Cs4K3RbHg4Te4 (P222)

Cs4K3RbHg4Te4 was built from CsRbHgTe (F-43m) by rearranging the Rb and Cs atoms into a pattern of space group P4222, then replacing 75% of the Rb by K in an ordered pattern.

VASP relaxed the cell in HSE06, with PBE PAW potentials (K_sv, Rb_sv, Te_GW, Cs_sv, Hg), a 450 eV cutoff, Gaussian smearing of 0.02 eV, 25% exact exchange screened at 0.2 1/Å, and energies, forces and stresses corrected to twice the k-points along each axis by r2SCAN's change. A copy was also relaxed with r2SCAN (VASP).

Computing times, on virtual CPUs of a shared Intel Xeon server
Method | k-points | One run
HSE06 (VASP) | 2×2×2 | 7.1 min on 16 CPUs
r2SCAN (VASP) | 3×3×3 | 6.4 min on 4 CPUs
mTASK (VASP) | 3×3×3 | 42 min on 2 CPUs
revM06 (VASP) | 2×2×2 | 5.6 min on 16 CPUs
One run is the wall time to compute the 16-atom cell from scratch, at fixed geometry with those k-points, plus any analysis of its bands, orbitals and charges, which differs between methods. Semilocal runs correct the energies, forces and stresses of HSE06 (VASP) for a coarse k-mesh, and a single run's time leaves them out.

Spin-orbit coupling is left out of the properties listed below, though the crystal holds Hg and Te. The HSE06 k-mesh is coarse, which can put its gap about 0.05 eV off.

The crystal is orthorhombic, P222 (No. 16), with a = 8.769 Å, b = 8.781 Å, c = 8.826 Å. Its sites are K 1h (1/2, 1/2, 1/2), 1c (0, 1/2, 0), 1a (0, 0, 0); Cs 1b (1/2, 0, 0), 1d (0, 0, 1/2), 1f (1/2, 0, 1/2), 1e (1/2, 1/2, 0); Te 4u (0.234, 0.262, 0.244); Rb 1g (0, 1/2, 1/2); Hg 4u (0.232, 0.736, 0.243).

At 0 K, the machine-learned potential MACE-MPA-0 finds a vibration that is very soft or unstable. Its HSE06 energy of mixing from CsRbHgTe and CsKHgTe in the P4222 structure is +4 meV/atom.

Method | Band gap (eV) | Formation energy (eV/atom) | Volume per atom (Å³) | Harmonic-mean electron mass (m_e)
HSE06 | 2.37 | −0.831 | 42.47 | n/a
r2SCAN | 2.13 | −0.912 | 41.40 | 0.521

In HSE06 the gap is direct in this ordered cell; the valence edge is mainly Te p. mTASK in the program VASP disagrees on the band gap, giving 3.65 eV. revM06 typically makes a semiconductor's gap 1.3 eV too wide. The hybrid revM06 in the program VASP disagrees on the band gap, giving 3.61 eV.